Relaxed structures: Mg3Au4Sn

In Mg3Au4Sn, every Mg atom was replaced by Al, Zn or In. Each began in the structure of Mg3Au4Sn, and the atoms and the lattice relaxed within its symmetry.

Al3Au4Sn (Im-3m), unstable to distortion according to a learned potential, relaxed in PBEsol:
{"group": "Im-3m", "cell": {"a": 6.562}, "sites": [["Al", "6b", 0, 0, 0.5], ["Au", "8c", 0.25, 0.25, 0.25], ["Sn", "2a", 0, 0, 0]]}

Zn3Au4Sn (Im-3m), unstable to distortion according to a learned potential, relaxed in PBEsol:
{"group": "Im-3m", "cell": {"a": 6.441}, "sites": [["Au", "8c", 0.25, 0.25, 0.25], ["Sn", "2a", 0, 0, 0], ["Zn", "6b", 0, 0, 0.5]]}

In3Au4Sn (Im-3m), unstable to distortion according to a learned potential, relaxed in PBEsol:
{"group": "Im-3m", "cell": {"a": 6.888}, "sites": [["Au", "8c", 0.25, 0.25, 0.25], ["In", "6b", 0, 0, 0.5], ["Sn", "2a", 0, 0, 0]]}

In3Au4Sn (Im-3m), held on the lattice of Mg3Au4Sn, relaxed in r2SCAN:
{"group": "Im-3m", "cell": {"a": 6.651}, "sites": [["Au", "8c", 0.25, 0.25, 0.25], ["In", "6b", 0, 0, 0.5], ["Sn", "2a", 0, 0, 0]]}

In3Au4Sn (Im-3m), held on the lattice of Mg3Au4Sn, relaxed in PBEsol:
{"group": "Im-3m", "cell": {"a": 6.62}, "sites": [["Au", "8c", 0.25, 0.25, 0.25], ["In", "6b", 0, 0, 0.5], ["Sn", "2a", 0, 0, 0]]}
